Relaxed structures from a DFT study of W on Al's site in AlN (P63mc)

They can include metastable forms and reference structures, such as a clean host or a free molecule. Learned potentials proposed many of the starting structures, and made any amorphous part.

A periodic cell (Al77N78W, charge +2, atomic moments summing to 0.9 μB), relaxed in r2SCAN:
156
Lattice="10.8748 2.6908 4.9791 6.2141 5.3816 -9.9581 -1.5535 8.0724 9.9581" pbc="T T T"
Al 7.798 6.259 -7.449
N 4.667 6.281 -5.567
N 7.759 6.283 -5.569
N 10.866 6.277 -5.557
Al 4.667 4.483 -4.964
Al 7.766 4.486 -4.958
Al 6.215 7.175 -4.955
Al 9.318 7.174 -4.958
Al 12.413 7.167 -4.96
N 4.667 4.488 -3.069
N 7.774 4.484 -3.06
N 6.219 7.175 -3.065
N 9.325 7.171 -3.06
N 12.425 7.173 -3.061
N 15.532 7.172 -3.067
N 7.769 9.861 -3.07
N 10.874 9.866 -3.07
N 13.975 9.866 -3.077
Al 3.12 3.593 -2.487
Al 6.219 3.587 -2.48
Al 4.665 6.281 -2.476
Al 7.771 6.278 -2.474
Al 10.874 6.273 -2.467
Al 13.971 6.268 -2.471
Al 15.485 8.947 -2.46
Al 6.217 8.968 -2.477
Al 9.322 8.967 -2.479
Al 12.414 8.965 -2.474
N 1.601 0.882 -0.626
N 3.114 3.587 -0.582
N 6.217 3.582 -0.579
N 4.662 6.281 -0.577
N 7.768 6.28 -0.574
N 10.878 6.277 -0.553
N 13.988 6.281 -0.578
N 6.219 8.97 -0.578
N 9.328 8.971 -0.58
N 12.434 8.973 -0.58
N 4.664 11.662 -0.582
N 7.778 11.656 -0.587
N 10.88 11.659 -0.583
N 13.987 11.658 -0.583
Al 3.176 1.812 0.023
Al 1.63 4.548 0.033
Al 4.677 4.491 0.007
Al 7.759 4.488 0
Al 10.876 4.483 0.01
Al 3.118 7.192 0.011
Al 6.215 7.177 0.011
Al 9.316 7.183 0.001
Al 12.441 7.184 0.001
Al 4.666 9.855 0.011
Al 7.775 9.86 0.009
Al 10.879 9.87 0.011
Al 13.983 9.87 0.016
Al 6.233 12.497 0.02
Al 9.333 12.551 0.011
Al 12.431 12.552 0.011
N -0.018 1.8 1.851
N 3.102 1.795 1.905
N 1.553 4.486 1.91
N 4.654 4.485 1.906
N 7.754 4.488 1.91
N 3.109 7.177 1.908
N 6.212 7.178 1.911
N 9.311 7.185 1.909
N 12.441 7.185 1.907
N 4.66 9.869 1.907
N 7.763 9.872 1.908
N 10.876 9.866 1.912
N 13.989 9.868 1.91
N 6.21 12.561 1.901
N 9.318 12.558 1.909
N 12.428 12.551 1.91
N 15.539 12.554 1.91
N 10.87 4.487 1.978
Al 9.283 3.565 2.41
Al 10.877 6.324 2.412
Al 3.11 3.591 2.509
Al 6.198 3.583 2.494
Al 1.559 6.291 2.507
Al 4.659 6.28 2.501
Al 7.758 6.284 2.49
Al 3.11 8.969 2.502
Al 6.213 8.972 2.501
Al 9.317 8.986 2.493
Al 12.435 8.985 2.495
Al 4.661 11.652 2.511
Al 7.773 11.659 2.505
Al 10.872 11.66 2.499
Al 13.983 11.661 2.5
Al 9.325 14.345 2.505
Al 12.418 14.337 2.495
N 9.264 3.524 4.395
N -0.001 3.58 4.389
N 3.1 3.582 4.4
N 6.196 3.578 4.394
N 1.56 6.274 4.4
N 4.665 6.274 4.399
N 7.778 6.272 4.395
N 10.911 6.352 4.383
N 3.114 8.968 4.399
N 6.22 8.971 4.4
N 9.319 8.986 4.395
N 12.434 8.992 4.398
N 4.664 11.662 4.401
N 7.763 11.669 4.401
N 10.866 11.661 4.4
N 13.981 11.671 4.401
N 12.409 14.337 4.398
W 10.836 4.497 4.858
Al 1.554 4.483 4.994
Al 4.643 4.484 4.992
Al 7.682 4.505 5.004
Al 3.112 7.175 4.988
Al 6.204 7.183 4.987
Al 9.267 7.233 5
Al 1.57 9.869 4.978
Al 4.665 9.866 4.989
Al 7.76 9.882 4.994
Al 10.874 9.878 4.996
Al 12.416 12.543 4.995
Al 9.317 12.558 5
Al 13.962 15.148 5.014
N 0.002 7.163 6.881
N 3.109 7.176 6.886
N 6.217 7.174 6.883
N 9.319 7.182 6.878
N 1.569 9.873 6.88
N 4.669 9.868 6.887
N 7.769 9.871 6.894
N 10.877 9.869 6.896
N 9.323 12.555 6.903
N 12.426 12.553 6.896
Al 0.039 8.949 7.392
Al 1.564 6.269 7.47
Al 4.662 6.278 7.478
Al 7.761 6.284 7.484
Al 10.866 6.33 7.495
Al 3.124 8.967 7.47
Al 6.217 8.968 7.477
Al 9.321 8.984 7.483
Al 7.771 11.662 7.491
Al 10.874 11.661 7.491
N 3.119 8.963 9.371
N 6.218 8.963 9.376
N 9.325 8.962 9.378
N 7.771 11.658 9.406
N 10.875 11.66 9.404
Al 9.319 7.171 9.973
Al 7.769 9.85 9.958
Al 4.673 9.86 9.966
Al 10.88 9.852 9.958
N 4.658 9.865 11.868
N 7.765 9.852 11.867
Al 9.325 8.959 12.45

A periodic cell (Al31N32W, charge +3), relaxed in HSE06:
64
Lattice="7.7677 2.6908 -4.9791 -1.5535 8.0724 -4.9791 7.7677 2.6908 4.9791" pbc="T T T"
N 4.66 9.868 -8.05
N 7.766 9.868 -8.052
Al 6.214 8.968 -7.454
N 4.662 6.277 -5.562
N 7.769 6.266 -5.556
N 3.113 8.965 -5.564
N 6.218 8.972 -5.561
N 9.313 8.974 -5.565
N 10.866 11.663 -5.565
W 7.764 4.483 -5.012
Al 3.1 7.179 -4.966
Al 4.665 9.86 -4.975
Al 7.766 9.858 -4.968
Al 10.869 9.869 -4.97
Al 4.575 4.525 -4.945
Al 6.136 7.229 -4.945
Al 9.395 7.234 -4.945
Al 12.414 12.463 -4.945
N 1.553 4.487 -3.072
N 4.658 4.486 -3.07
N 7.764 4.486 -3.147
N 10.872 4.485 -3.073
N 3.107 7.175 -3.073
N 6.211 7.177 -3.07
N 9.318 7.174 -3.071
N 12.42 7.176 -3.069
N 4.658 9.865 -3.072
N 7.767 9.862 -3.065
N 10.874 9.866 -3.075
N 13.977 9.872 -3.069
Al 3.097 3.585 -2.482
Al 1.566 6.278 -2.482
Al 4.649 6.285 -2.47
Al 10.875 6.278 -2.475
Al 3.114 8.958 -2.483
Al 6.211 8.978 -2.482
Al 9.332 8.979 -2.482
Al 12.42 8.973 -2.489
Al 10.871 11.644 -2.482
Al 6.133 3.544 -2.442
Al 9.4 3.542 -2.44
Al 7.764 6.37 -2.442
N 1.543 0.903 -0.577
N 3.106 3.588 -0.581
N 6.217 3.591 -0.575
N 9.316 3.59 -0.573
N 4.653 6.282 -0.58
N 7.765 6.273 -0.574
N 10.873 6.273 -0.582
N 13.991 6.282 -0.578
N 6.213 8.969 -0.581
N 9.327 8.965 -0.585
Al 3.195 1.831 0.033
Al 4.658 4.505 0.007
Al 7.767 4.484 0.007
Al 10.881 4.489 0.011
Al 6.195 7.167 0.007
Al 9.328 7.174 0.004
Al 7.779 9.77 0.033
N 7.765 4.486 1.942
N 10.877 4.486 1.914
Al 6.189 3.576 2.391
Al 9.343 3.575 2.392
Al 7.765 6.306 2.39

A periodic cell (Al31N32W, charge +2, net moment 1 μB), relaxed in HSE06:
64
Lattice="7.7677 2.6908 -4.9791 -1.5535 8.0724 -4.9791 7.7677 2.6908 4.9791" pbc="T T T"
N 7.767 9.871 -8.051
N 4.659 9.867 -8.043
Al 3.105 8.96 -7.458
Al 6.215 8.975 -7.456
N 4.678 6.269 -5.558
N 7.798 6.327 -5.568
N 3.116 8.964 -5.561
N 6.218 8.978 -5.563
N 9.323 8.978 -5.565
N 10.866 11.652 -5.564
W 7.733 4.498 -5.079
Al 3.109 7.176 -4.97
Al 6.167 7.227 -4.951
Al 4.664 9.863 -4.978
Al 7.77 9.862 -4.974
Al 10.87 9.867 -4.969
Al 4.585 4.503 -4.948
Al 9.384 7.228 -4.944
Al 12.412 12.471 -4.943
N 1.557 4.491 -3.078
N 4.656 4.485 -3.068
N 7.754 4.488 -3.121
N 10.869 4.482 -3.069
N 3.109 7.174 -3.077
N 6.212 7.177 -3.07
N 9.317 7.174 -3.064
N 12.415 7.177 -3.071
N 4.656 9.859 -3.075
N 7.768 9.858 -3.075
N 10.875 9.865 -3.07
N 13.974 9.876 -3.072
Al 3.1 3.585 -2.48
Al 6.169 3.568 -2.454
Al 9.35 3.568 -2.461
Al 1.564 6.283 -2.483
Al 4.652 6.283 -2.473
Al 7.759 6.323 -2.457
Al 10.869 6.275 -2.476
Al 3.107 8.957 -2.482
Al 6.214 8.975 -2.481
Al 9.328 8.973 -2.48
Al 12.424 8.972 -2.485
N 1.587 0.886 -0.611
N 3.11 3.586 -0.578
N 6.218 3.593 -0.569
N 9.311 3.593 -0.569
N 13.946 6.232 -0.575
N 4.656 6.282 -0.579
N 7.764 6.271 -0.57
N 10.865 6.271 -0.583
N 6.218 8.97 -0.579
N 9.331 8.966 -0.584
Al 3.165 1.81 0.028
Al 4.659 4.498 0.005
Al 7.765 4.485 0.025
Al 10.878 4.484 0.004
Al 6.203 7.17 0.005
Al 9.323 7.175 0
Al 7.785 9.811 0.025
N 10.882 4.489 1.903
N 7.759 4.487 1.984
Al 6.172 3.565 2.419
Al 9.357 3.567 2.429
Al 7.767 6.324 2.422

A periodic cell (Al31N32W, charge +1, net moment 2 μB), relaxed in HSE06:
64
Lattice="7.7677 2.6908 -4.9791 -1.5535 8.0724 -4.9791 7.7677 2.6908 4.9791" pbc="T T T"
N 4.658 9.872 -8.043
N 7.771 9.865 -8.04
Al 3.111 8.966 -7.457
Al 6.211 8.977 -7.459
N 4.672 6.271 -5.556
N 7.765 6.409 -5.588
N 3.129 8.964 -5.562
N 6.212 8.988 -5.565
N 9.329 8.985 -5.563
N 10.864 11.645 -5.563
W 7.767 4.485 -5.173
Al 3.111 7.173 -4.972
Al 4.666 9.87 -4.976
Al 7.769 9.865 -4.978
Al 10.874 9.866 -4.964
Al 4.596 4.491 -4.946
Al 0.027 7.117 -4.947
Al 6.176 7.227 -4.946
Al 9.355 7.224 -4.948
Al 12.403 12.502 -4.948
N 1.561 4.492 -3.08
N 4.654 4.484 -3.059
N 7.765 4.486 -3.089
N 10.876 4.481 -3.061
N 3.109 7.173 -3.078
N 6.211 7.18 -3.059
N 9.315 7.174 -3.064
N 12.409 7.181 -3.082
N 4.657 9.854 -3.08
N 7.769 9.853 -3.081
N 10.873 9.867 -3.065
N 13.967 9.879 -3.082
Al -0.004 3.647 -2.527
Al 3.102 3.583 -2.478
Al 6.204 3.587 -2.472
Al 9.326 3.584 -2.471
Al 1.565 6.283 -2.48
Al 4.656 6.28 -2.477
Al 7.763 6.287 -2.472
Al 10.866 6.277 -2.48
Al 3.108 8.956 -2.48
Al 6.215 8.975 -2.478
Al 9.325 8.966 -2.478
Al 12.425 8.971 -2.482
N 1.667 0.831 -0.609
N 3.098 3.581 -0.576
N 6.215 3.597 -0.565
N 9.31 3.594 -0.565
N 13.867 6.215 -0.609
N 4.654 6.281 -0.582
N 7.76 6.272 -0.565
N 10.856 6.27 -0.586
N 6.215 8.979 -0.576
N 9.336 8.952 -0.583
Al 3.17 1.799 0.032
Al 4.653 4.495 0.001
Al 7.763 4.486 0.037
Al 10.876 4.483 0.001
Al 6.201 7.176 0.001
Al 9.32 7.168 0.003
N 10.887 4.489 1.898
N 7.764 4.486 2.017
Al 6.16 3.56 2.452
Al 9.37 3.559 2.451

A periodic cell (Al31N32W, net moment 1 μB), relaxed in HSE06:
64
Lattice="7.7677 2.6908 -4.9791 -1.5535 8.0724 -4.9791 7.7677 2.6908 4.9791" pbc="T T T"
N 4.659 9.868 -8.046
N 7.776 9.859 -8.038
Al 3.114 8.97 -7.462
Al 6.211 8.973 -7.465
N 4.667 6.275 -5.561
N 7.746 6.463 -5.597
N 3.138 8.968 -5.566
N 6.207 8.994 -5.573
N 9.338 8.984 -5.567
N 10.871 11.638 -5.567
W 7.826 4.445 -5.351
Al 3.11 7.174 -4.979
Al 9.33 7.209 -4.951
Al 4.67 9.881 -4.985
Al 7.772 9.861 -4.995
Al 10.876 9.865 -4.965
Al 12.403 12.532 -4.951
Al 4.6 4.487 -4.946
Al 0.029 7.117 -4.945
Al 6.183 7.226 -4.946
N 1.562 4.489 -3.09
N 4.647 4.488 -3.057
N 7.769 4.484 -3.118
N 10.885 4.482 -3.059
N 3.108 7.175 -3.084
N 6.205 7.186 -3.057
N 9.319 7.176 -3.067
N 12.411 7.184 -3.098
N 7.774 9.848 -3.1
N 4.661 9.856 -3.091
N 10.873 9.867 -3.065
N 13.967 9.877 -3.097
Al 0 3.647 -2.497
Al 3.098 3.578 -2.482
Al 6.23 3.599 -2.51
Al 9.304 3.598 -2.499
Al 1.567 6.277 -2.481
Al 4.656 6.281 -2.483
Al 7.765 6.259 -2.511
Al 10.87 6.28 -2.486
Al 3.115 8.958 -2.481
Al 6.218 8.982 -2.482
Al 9.324 8.963 -2.483
Al 12.431 8.968 -2.487
N 1.744 0.789 -0.638
N 3.094 3.579 -0.582
N 6.211 3.601 -0.584
N 9.311 3.593 -0.578
N 13.807 6.205 -0.619
N 4.653 6.283 -0.589
N 7.755 6.274 -0.585
N 10.849 6.272 -0.594
N 9.338 8.943 -0.587
N 6.215 8.986 -0.582
Al 3.174 1.799 0.035
Al 4.653 4.493 -0.011
Al 7.761 4.489 0.027
Al 10.881 4.484 -0.016
Al 6.203 7.178 -0.011
Al 9.313 7.16 -0.006
N 10.894 4.489 1.878
N 7.763 4.487 1.999
Al 9.378 3.555 2.443
Al 6.162 3.558 2.48

A periodic cell (Al31N32W, charge -1), relaxed in HSE06:
64
Lattice="7.7677 2.6908 -4.9791 -1.5535 8.0724 -4.9791 7.7677 2.6908 4.9791" pbc="T T T"
N 4.659 9.855 -8.037
N 7.772 9.851 -8.032
Al 3.106 8.969 -7.452
Al 6.214 8.963 -7.457
N 7.764 6.526 -5.588
N 3.144 8.968 -5.558
N 6.205 9 -5.566
N 9.347 8.992 -5.56
N 10.868 11.626 -5.56
W 7.771 4.482 -5.487
N 4.669 6.274 -5.55
Al 3.108 7.175 -4.973
Al 4.671 9.889 -4.982
Al 7.773 9.87 -4.991
Al 10.881 9.862 -4.955
Al 4.602 4.478 -4.938
Al 0.031 7.133 -4.94
Al 6.191 7.229 -4.938
Al 9.342 7.218 -4.941
Al 12.402 12.518 -4.941
N 1.556 4.486 -3.091
N 4.635 4.489 -3.05
N 7.764 4.487 -3.148
N 10.89 4.489 -3.053
N 3.104 7.177 -3.077
N 6.198 7.196 -3.051
N 9.33 7.183 -3.058
N 12.42 7.182 -3.096
N 4.661 9.864 -3.091
N 7.774 9.854 -3.099
N 10.881 9.863 -3.054
N 13.972 9.871 -3.096
Al -0.004 3.612 -2.472
Al 3.084 3.571 -2.476
Al 6.234 3.604 -2.533
Al 9.294 3.603 -2.53
Al 1.561 6.27 -2.476
Al 4.655 6.282 -2.48
Al 7.764 6.253 -2.533
Al 10.88 6.282 -2.478
Al 3.118 8.968 -2.476
Al 6.217 8.998 -2.476
Al 9.321 8.971 -2.473
Al 12.448 8.958 -2.476
N 1.774 0.769 -0.618
N 3.1 3.58 -0.575
N 6.21 3.598 -0.609
N 9.319 3.589 -0.608
N 13.764 6.157 -0.609
N 4.657 6.28 -0.585
N 7.757 6.276 -0.609
N 10.843 6.27 -0.587
N 9.341 8.938 -0.579
N 6.217 8.979 -0.575
Al 3.159 1.788 0.039
Al 4.663 4.486 -0.009
Al 7.767 4.485 0.002
Al 10.874 4.478 -0.012
Al 6.214 7.172 -0.009
Al 9.307 7.155 -0.003
N 7.771 4.483 1.905
N 10.888 4.485 1.881
Al 6.192 3.579 2.508
Al 9.348 3.572 2.498

A periodic cell (Al31N32W, charge -2, net moment 5 μB), relaxed in HSE06:
64
Lattice="7.7677 2.6908 -4.9791 -1.5535 8.0724 -4.9791 7.7677 2.6908 4.9791" pbc="T T T"
N 7.789 9.842 -8.027
N 4.641 9.852 -8.03
Al 6.211 8.968 -7.453
Al 3.088 8.971 -7.445
N 7.758 6.437 -5.712
N 4.632 6.294 -5.574
N 3.1 8.973 -5.551
N 6.202 8.97 -5.564
N 9.352 8.951 -5.554
N 10.905 11.642 -5.554
Al 4.699 4.496 -4.976
Al 6.223 7.135 -4.976
Al 9.299 7.122 -4.965
Al -0.031 7.214 -4.966
Al 3.087 7.186 -4.972
Al 4.65 9.849 -4.977
Al 7.781 9.828 -4.984
Al 10.877 9.864 -4.968
Al 12.462 12.602 -4.965
W 7.766 4.485 -4.721
N 1.57 4.487 -3.099
N 4.641 4.479 -3.062
N 3.111 7.172 -3.069
N 6.209 7.194 -3.062
N 9.323 7.199 -3.051
N 12.398 7.199 -3.103
N 4.667 9.85 -3.099
N 7.763 9.843 -3.103
N 10.859 9.875 -3.069
N 13.945 9.88 -3.103
N 10.906 4.477 -3.048
N 7.773 4.482 -2.614
Al 3.095 3.581 -2.489
Al 1.568 6.254 -2.467
Al 4.669 6.273 -2.492
Al 10.874 6.281 -2.475
Al 3.135 8.968 -2.468
Al 6.213 8.982 -2.489
Al 9.31 8.984 -2.467
Al 12.414 8.977 -2.487
Al 6.186 3.57 -2.446
Al 9.358 3.566 -2.441
Al 7.768 6.311 -2.446
N 1.688 0.818 -0.733
N 13.839 6.206 -0.733
N 3.107 3.589 -0.598
N 4.659 6.279 -0.597
N 10.868 6.287 -0.585
N 6.213 8.968 -0.598
N 9.314 8.973 -0.573
N 9.386 3.55 -0.537
N 6.161 3.561 -0.54
N 7.764 6.337 -0.54
Al 7.773 4.481 -0.127
Al 3.057 1.8 0.013
Al 4.636 4.488 -0.003
Al 10.914 4.491 -0.005
Al 6.198 7.194 -0.003
Al 9.331 7.192 0.002
N 7.763 4.487 1.817
N 10.892 4.499 1.876
Al 6.205 3.592 2.418
Al 9.32 3.588 2.417
Al 7.758 6.283 2.418

A periodic cell (Al31N32W, charge -3), relaxed in HSE06:
64
Lattice="7.7677 2.6908 -4.9791 -1.5535 8.0724 -4.9791 7.7677 2.6908 4.9791" pbc="T T T"
N 4.637 9.861 -8
N 7.794 9.733 -7.89
Al 3.059 8.995 -7.427
Al 6.184 8.951 -7.417
N 7.677 6.384 -5.604
N 4.594 6.316 -5.539
N 9.374 8.904 -5.511
N 3.06 9.008 -5.509
N 6.151 8.975 -5.544
N 10.957 11.647 -5.511
W 8.26 4.2 -5.065
Al 7.781 9.816 -5.076
Al 4.638 4.514 -4.964
Al 6.177 7.18 -4.964
Al 9.287 7.005 -4.927
Al 3.039 7.213 -4.941
Al 4.625 9.881 -4.95
Al 10.876 9.865 -4.934
Al 12.557 12.67 -4.927
Al -0.111 7.207 -4.835
N 7.754 9.816 -3.188
N 1.548 4.452 -3.062
N 4.635 4.499 -3.071
N 6.188 7.19 -3.071
N 12.406 7.218 -3.074
N 4.685 9.886 -3.062
N 13.934 9.864 -3.074
N 3.104 7.177 -3.037
N 9.314 7.198 -3.021
N 10.843 9.884 -3.026
N 7.682 4.534 -2.869
N 11.002 4.528 -2.91
Al 9.301 3.599 -2.715
Al 3.103 3.57 -2.489
Al 6.189 3.592 -2.476
Al 4.66 6.278 -2.469
Al 7.751 6.298 -2.475
Al 6.227 8.981 -2.489
Al 12.396 8.988 -2.453
Al 1.586 6.217 -2.405
Al 10.875 6.313 -2.437
Al 3.176 8.971 -2.406
Al 9.275 8.997 -2.448
N 1.827 0.735 -1.031
N 3.167 3.627 -0.611
N 6.176 3.582 -0.569
N 9.351 3.57 -0.59
N 4.658 6.279 -0.573
N 7.753 6.314 -0.569
N 10.838 6.328 -0.564
N 13.845 6.302 -0.625
N 6.209 8.897 -0.61
N 9.264 8.989 -0.53
Al 7.766 4.485 -0.126
Al 10.924 4.497 -0.097
Al 4.659 4.504 0.016
Al 6.196 7.167 0.016
Al 9.29 7.198 0.029
Al 3.023 1.874 0.145
N 7.723 4.51 1.793
N 10.911 4.52 1.791
Al 9.324 3.585 2.161
Al 6.203 3.62 2.506
Al 7.734 6.271 2.506

A periodic cell (Al31N32W, charge -4, net moment 3 μB), relaxed in HSE06:
64
Lattice="7.7677 2.6908 -4.9791 -1.5535 8.0724 -4.9791 7.7677 2.6908 4.9791" pbc="T T T"
N 4.619 9.834 -8.014
N 7.799 9.768 -7.978
Al 3.045 8.977 -7.417
Al 6.201 8.956 -7.449
N 7.698 6.414 -5.767
N 4.607 6.298 -5.564
N 6.162 8.955 -5.566
N 9.356 8.884 -5.528
N 3.021 8.977 -5.521
N 10.939 11.613 -5.527
Al 4.717 4.493 -4.981
Al 6.216 7.119 -4.987
Al 3.056 7.204 -4.951
Al 4.596 9.833 -4.97
Al 7.784 9.801 -5.045
Al 10.863 9.832 -4.955
Al 12.476 12.623 -4.953
Al 9.249 6.928 -4.896
Al -0.076 7.299 -4.93
W 7.932 4.449 -4.598
N 7.764 9.824 -3.167
N 1.566 4.464 -3.114
N 4.628 4.474 -3.075
N 6.204 7.197 -3.07
N 12.407 7.219 -3.101
N 4.696 9.844 -3.096
N 10.854 9.885 -3.053
N 13.922 9.879 -3.123
N 3.115 7.156 -3.046
N 9.358 7.247 -2.984
N 11.029 4.512 -2.929
Al 9.362 3.602 -2.593
Al 3.083 3.561 -2.496
N 7.695 4.487 -2.464
Al 4.677 6.259 -2.49
Al 7.791 6.311 -2.491
Al 6.236 8.987 -2.494
Al 12.405 8.985 -2.48
Al 6.149 3.551 -2.448
Al 1.571 6.209 -2.43
Al 10.898 6.299 -2.445
Al 3.186 8.957 -2.431
Al 9.298 9.018 -2.45
N 1.603 0.804 -0.92
N 13.84 6.209 -0.741
N 9.401 3.529 -0.586
N 3.118 3.588 -0.625
N 4.663 6.267 -0.596
N 10.871 6.312 -0.565
N 7.762 6.37 -0.563
N 6.21 8.969 -0.602
N 9.281 9.013 -0.551
N 6.116 3.529 -0.542
Al 7.76 4.473 -0.285
Al 10.921 4.482 -0.068
Al 4.617 4.469 -0.001
Al 6.198 7.2 -0.016
Al 9.319 7.216 -0.008
Al 2.809 1.836 0.127
N 7.732 4.494 1.711
N 10.891 4.499 1.817
Al 9.287 3.591 2.273
Al 6.221 3.599 2.415
Al 7.74 6.261 2.382

A periodic cell (Al31N32W, charge -1, net moment 2 μB), relaxed in HSE06:
64
Lattice="7.7677 2.6908 -4.9791 -1.5535 8.0724 -4.9791 7.7677 2.6908 4.9791" pbc="T T T"
N 4.659 9.872 -8.048
N 7.779 9.853 -8.031
Al 3.116 8.979 -7.46
Al 6.207 8.974 -7.463
N 4.633 6.295 -5.563
N 7.698 6.486 -5.594
N 3.146 8.985 -5.562
N 6.194 9.006 -5.574
N 9.344 8.969 -5.565
N 10.886 11.641 -5.565
W 7.963 4.37 -5.311
Al 4.599 4.505 -4.955
Al 3.085 7.188 -4.981
Al 6.166 7.219 -4.955
Al 9.299 7.162 -4.961
Al 7.774 9.846 -5.007
Al 4.669 9.894 -4.978
Al 10.872 9.868 -4.965
Al 12.429 12.583 -4.961
N 1.552 4.482 -3.083
N 4.638 4.496 -3.059
N 7.765 4.487 -3.058
N 10.892 4.482 -3.052
N 3.1 7.18 -3.082
N 6.193 7.19 -3.059
N 9.316 7.174 -3.069
N 12.412 7.19 -3.095
N 7.775 9.831 -3.12
N 4.662 9.87 -3.084
N 10.865 9.872 -3.063
N 13.961 9.873 -3.095
Al -0.009 3.627 -2.464
Al 3.094 3.579 -2.484
Al 6.225 3.606 -2.515
Al 9.3 3.6 -2.502
Al 1.565 6.269 -2.475
Al 4.651 6.284 -2.483
Al 7.758 6.26 -2.515
Al 10.867 6.283 -2.484
Al 3.122 8.964 -2.475
Al 6.215 8.985 -2.483
Al 9.318 8.957 -2.481
Al 12.423 8.972 -2.481
N 1.852 0.725 -0.708
N 3.109 3.595 -0.589
N 6.207 3.607 -0.584
N 9.324 3.586 -0.573
N 13.765 6.235 -0.615
N 4.648 6.286 -0.589
N 7.747 6.275 -0.583
N 10.833 6.278 -0.594
N 9.327 8.928 -0.583
N 6.208 8.963 -0.589
Al 3.162 1.814 0.033
Al 4.654 4.5 -0.007
Al 7.765 4.486 0.015
Al 10.896 4.489 -0.028
Al 6.198 7.173 -0.007
Al 9.301 7.155 0.002
Al 7.777 9.809 0.033
N 10.909 4.496 1.859
N 7.778 4.479 1.978
Al 9.397 3.544 2.408
Al 6.176 3.576 2.516

A periodic cell (Al31N32W, charge -2, net moment 1 μB), relaxed in HSE06:
64
Lattice="7.7677 2.6908 -4.9791 -1.5535 8.0724 -4.9791 7.7677 2.6908 4.9791" pbc="T T T"
N 7.784 9.781 -7.966
N 4.644 9.87 -8.021
Al 3.078 8.987 -7.442
Al 6.193 8.963 -7.434
N 7.687 6.359 -5.594
N 6.173 8.98 -5.555
N 4.612 6.306 -5.547
N 9.354 8.923 -5.531
N 3.095 8.996 -5.529
N 10.926 11.646 -5.528
W 8.217 4.234 -4.977
Al 4.638 4.508 -4.966
Al 3.067 7.2 -4.955
Al 6.184 7.181 -4.969
Al 7.777 9.832 -5.047
Al 4.646 9.881 -4.953
Al -0.04 7.143 -4.898
Al 9.281 7.062 -4.947
Al 10.87 9.864 -4.946
Al 12.487 12.639 -4.948
N 7.76 9.829 -3.155
N 1.541 4.463 -3.063
N 4.624 4.5 -3.07
N 3.096 7.181 -3.052
N 6.185 7.198 -3.071
N 12.409 7.21 -3.074
N 4.678 9.886 -3.061
N 13.942 9.871 -3.077
N 10.973 4.519 -2.97
N 9.312 7.185 -3.041
N 10.853 9.879 -3.042
N 7.668 4.537 -2.886
Al 9.296 3.615 -2.637
Al -0.035 3.584 -2.472
Al 3.094 3.578 -2.487
Al 6.169 3.596 -2.467
Al 4.653 6.283 -2.475
Al 7.74 6.307 -2.469
Al 10.875 6.303 -2.45
Al 6.219 8.984 -2.488
Al 9.294 8.981 -2.468
Al 12.405 8.984 -2.461
Al 1.569 6.238 -2.432
Al 3.156 8.974 -2.429
N 1.819 0.732 -0.899
N 3.143 3.62 -0.6
N 6.177 3.586 -0.564
N 9.344 3.573 -0.6
N 4.653 6.284 -0.58
N 7.748 6.31 -0.566
N 10.844 6.307 -0.572
N 13.863 6.302 -0.606
N 6.204 8.931 -0.596
N 9.301 8.958 -0.555
Al 7.764 4.486 -0.093
Al 10.907 4.492 -0.068
Al 4.654 4.506 0.016
Al 6.191 7.174 0.014
Al 9.3 7.176 0.025
Al 3.094 1.854 0.098
N 7.741 4.5 1.828
N 10.898 4.509 1.826
Al 9.33 3.579 2.255
Al 6.201 3.618 2.514

A periodic cell (Al31N32W, charge -2, net moment 3 μB), relaxed in HSE06:
64
Lattice="7.7677 2.6908 -4.9791 -1.5535 8.0724 -4.9791 7.7677 2.6908 4.9791" pbc="T T T"
N 7.794 9.791 -7.984
N 4.646 9.867 -8.022
Al 3.084 8.98 -7.438
Al 6.207 8.971 -7.446
N 7.73 6.4 -5.597
N 6.183 8.984 -5.563
N 4.639 6.29 -5.548
N 9.362 8.945 -5.544
N 3.112 8.983 -5.536
N 10.915 11.636 -5.544
Al 4.637 4.488 -4.969
Al 3.08 7.19 -4.965
Al 6.198 7.193 -4.969
Al 7.78 9.845 -5.048
Al 4.647 9.87 -4.954
Al 10.879 9.863 -4.951
W 8.052 4.32 -4.91
Al 9.307 7.123 -4.949
Al -0.036 7.222 -4.926
Al 12.466 12.594 -4.948
N 7.767 9.825 -3.161
N 1.555 4.466 -3.067
N 4.626 4.491 -3.071
N 3.11 7.173 -3.062
N 6.191 7.202 -3.071
N 12.406 7.201 -3.072
N 4.676 9.874 -3.066
N 13.948 9.872 -3.073
N 10.953 4.498 -3.005
N 9.313 7.187 -3.043
N 10.86 9.874 -3.047
N 7.636 4.56 -2.817
Al 9.266 3.619 -2.652
Al -0.019 3.598 -2.483
Al 3.096 3.568 -2.489
Al 1.574 6.247 -2.451
Al 4.662 6.277 -2.477
Al 10.869 6.282 -2.467
Al 3.144 8.965 -2.451
Al 6.224 8.988 -2.489
Al 9.3 8.983 -2.459
Al 12.411 8.978 -2.464
Al 6.157 3.586 -2.44
Al 7.74 6.328 -2.44
N 1.819 0.743 -0.878
N 3.123 3.595 -0.597
N 9.338 3.577 -0.609
N 13.857 6.249 -0.617
N 4.661 6.277 -0.577
N 10.846 6.297 -0.584
N 6.215 8.951 -0.597
N 9.312 8.957 -0.557
N 6.174 3.58 -0.541
N 7.754 6.316 -0.541
Al 7.768 4.484 -0.076
Al 10.898 4.484 -0.069
Al 4.642 4.49 0.018
Al 6.199 7.187 0.018
Al 9.311 7.184 0.024
Al 3.048 1.801 0.053
N 10.91 4.505 1.818
N 7.755 4.492 1.871
Al 9.356 3.567 2.302
Al 6.196 3.598 2.497
